Relaxed structures: Pd7Au

In Pd7Au, every Au atom was replaced by Cd or Hg. Each began in the structure of Pd7Au, and the atoms and the lattice relaxed within its symmetry.

Pd7Au (Fm-3m), relaxed in r2SCAN (VASP):
{"group": "Fm-3m", "cell": {"a": 7.884}, "sites": [["Au", "4b", 0, 0, 0.5], ["Pd", "4a", 0, 0, 0], ["Pd", "24d", 0, 0.25, 0.25]]}

Pd7Au (Fm-3m), relaxed in WC (Quantum ESPRESSO):
{"group": "Fm-3m", "cell": {"a": 7.832}, "sites": [["Au", "4b", 0, 0, 0.5], ["Pd", "4a", 0, 0, 0], ["Pd", "24d", 0, 0.25, 0.25]]}

Pd7Au (Fm-3m), relaxed in OFR2 (VASP):
{"group": "Fm-3m", "cell": {"a": 7.82}, "sites": [["Au", "4b", 0, 0, 0.5], ["Pd", "4a", 0, 0, 0], ["Pd", "24d", 0, 0.25, 0.25]]}

Pd7Cd (Fm-3m), relaxed in PBEsol (VASP):
{"group": "Fm-3m", "cell": {"a": 7.827}, "sites": [["Cd", "4b", 0, 0, 0.5], ["Pd", "4a", 0, 0, 0], ["Pd", "24d", 0, 0.25, 0.25]]}

Pd7Cd (Fm-3m), relaxed in WC (Quantum ESPRESSO):
{"group": "Fm-3m", "cell": {"a": 7.852}, "sites": [["Cd", "4b", 0, 0, 0.5], ["Pd", "4a", 0, 0, 0], ["Pd", "24d", 0, 0.25, 0.25]]}

Pd7Hg (Fm-3m), relaxed in PBEsol (VASP):
{"group": "Fm-3m", "cell": {"a": 7.853}, "sites": [["Hg", "4b", 0, 0, 0.5], ["Pd", "4a", 0, 0, 0], ["Pd", "24d", 0, 0.25, 0.25]]}

Pd7Hg (Fm-3m), relaxed in WC (Quantum ESPRESSO):
{"group": "Fm-3m", "cell": {"a": 7.876}, "sites": [["Hg", "4b", 0, 0, 0.5], ["Pd", "4a", 0, 0, 0], ["Pd", "24d", 0, 0.25, 0.25]]}

Pd7Hg (Fm-3m), relaxed in OFR2 (VASP):
{"group": "Fm-3m", "cell": {"a": 7.87}, "sites": [["Hg", "4b", 0, 0, 0.5], ["Pd", "4a", 0, 0, 0], ["Pd", "24d", 0, 0.25, 0.25]]}
